Computed properties of LiPdGa6 (P4/mmm)

LiPdGa6 was modelled from LaPdGa6 (P4/mmm) by replacing La by Li.

How was it computed?
Structure relaxed by PBE in the program GPAW. Relaxed separately: the machine-learned potential MACE-MPA-0.

Computing times, on virtual CPUs of a shared server
Method | k-points | One run
PBE (GPAW) | 8×8×5 | 84 s on 2 CPUs
MACE-MPA-0 | n/a | under 1 s on 1 CPU
One run is the wall time to compute the 8-atom cell from scratch, at fixed geometry with those k-points, plus any analysis of its bands, orbitals and charges, which differs between methods.

The cell's proportions changed by 23% as it relaxed. The density of states is a broadened average over interpolated bands, and can be 20% or more from the value at the Fermi level itself. In a related crystal, the density of states at E_F still moved on a denser k-mesh.

What does the calculation predict?
Property | PBE | MACE-MPA-0
Formation energy (eV/atom) | −0.245 | −0.258
Volume per atom (Å³) | 18.98 | 19.11
Bulk modulus (GPa) | n/a | 53
Density of states at E_F (states/eV per atom) | 0.30 | n/a

It has no band gap in PBE.

What is known of its stability?
At 0 K, MACE-MPA-0 finds it unstable, with imaginary vibration at the zone centre (down to 53i cm⁻¹).

Where are the atoms?
The crystal is tetragonal (P4/mmm). Its primitive cell in fractional coordinates:
a, b, c = 4.092, 4.092, 9.068 Å; α, β, γ = 90°, 90°, 90°
Ga 0.5 0 0.6756
Ga 0 0.5 0.6756
Ga 0.5 0.5 0.1361
Ga 0.5 0.5 0.8639
Ga 0 0.5 0.3244
Ga 0.5 0 0.3244
Pd 0 0 0.5
Li 0 0 0